Computed properties of RuPt2CoGe2 (P-6m2)

RuPt2CoGe2 was derived from PdPt2CoGe2 (P-6m2; itself made from Co2Ge by substitution) by replacing Pd by Ru.

Structure relaxed by PBEsol in the program GPAW. Also run on that structure: the hybrid HSE06 (our DFT code). Relaxed separately: the machine-learned potential MACE-MPA-0 and r2SCAN (our DFT code).

Computing times, on virtual CPUs of a shared AMD EPYC server
Method | k-points | One run
PBEsol (GPAW) | 11×11×7 | not given
MS1 (VASP) | 11×11×7 | not given
r2SCAN (our DFT code) | 11×11×7 | 37 s on 1 CPU
HSE06 (our DFT code) | 9×9×6 | 46 s on 6 CPUs
RPA@r2SCAN (VASP) | n/a | not given
MACE-MPA-0 | n/a | under 1 s on 1 CPU
One run is the wall time to compute the 6-atom cell from scratch, at fixed geometry with those k-points, plus any analysis of its bands, orbitals and charges, which differs between methods. The RPA's time for a cell covers about twenty starts of its program, on the primitive cell and several k-meshes, which count as one run.

A machine-learned potential finds that this structure, once disturbed, distorts and gains at least 86 meV per atom. The properties listed below are for a state with no moment on Co. HSE06 tends to make a metal's bands too wide and its moments too large, so a GGA is often nearer to measurement. The density of states is a broadened average over interpolated bands, and can be 20% or more from the value at the Fermi level itself.

The crystal is hexagonal (P-6m2). Its primitive cell in extended XYZ format, in Å:
6
Lattice="4.1838 0 0 -2.0919 3.6232 0 0 0 5.4413" pbc="T T T"
Co 2.092 1.208 0
Ge 0 2.415 0
Ge 2.092 1.208 2.721
Ru 0 2.415 2.721
Pt 0 0 1.333
Pt 0 0 4.108

At 0 K, r2SCAN finds it unstable, with imaginary vibration at the zone centre (down to 79i cm⁻¹). The RPA's numerical error is about 5 meV per atom in a crystal with a clear gap and 15 in one without, or at times three times that, so it doesn't resolve smaller differences. Its formation energies count from magnetic elements whose own energies can be 0.1 to 0.2 eV per atom off. In RPA@r2SCAN (VASP), at the PBEsol geometry and so with some strain energy, this crystal's formation energy from the elements is −0.084 eV/atom.

Formation energy (eV/atom): PBEsol gives −0.170, MACE-MPA-0 gives −0.145, r2SCAN gives −0.046
Volume per atom (Å³): PBEsol gives 13.75, MACE-MPA-0 gives 14.09, r2SCAN gives 13.90
Bulk modulus (GPa): MACE-MPA-0 gives 205, r2SCAN gives 222
Density of states at E_F (states/eV per atom): PBEsol gives 0.83, HSE06 gives 0.61, r2SCAN gives 0.82
Highest phonon at Γ (cm⁻¹): MACE-MPA-0 gives 215, r2SCAN gives 281

It has no band gap in PBEsol, and the states at the Fermi level are mainly Co d, Pt d and Ru d. It has none in HSE06 either.